Relaxed structures: ScB5N6

In ScB5N6, every Sc atom was replaced by In or Sb. Each began in the structure of ScB5N6, and the atoms and the lattice relaxed within its symmetry.

SbB5N6 (Amm2), unstable to distortion according to a learned potential, relaxed in PBE+D3(BJ) (VASP):
{"group": "Amm2", "cell": {"a": 6.613, "b": 8.119, "c": 4.687}, "sites": [["B", "2b", 0.5, 0, 0.6652], ["B", "4d", 0, "1/6", 0.5017], ["B", "4e", 0.5, 0.1666, 0.1648], ["N", "2a", 0, 0, 0.5582], ["N", "2b", 0.5, 0, 0.3313], ["N", "4d", 0, 0.2217, 0.2235], ["N", "4e", 0.5, 0.1665, 0.8317], ["Sb", "2a", 0, 0, 0.0018]]}
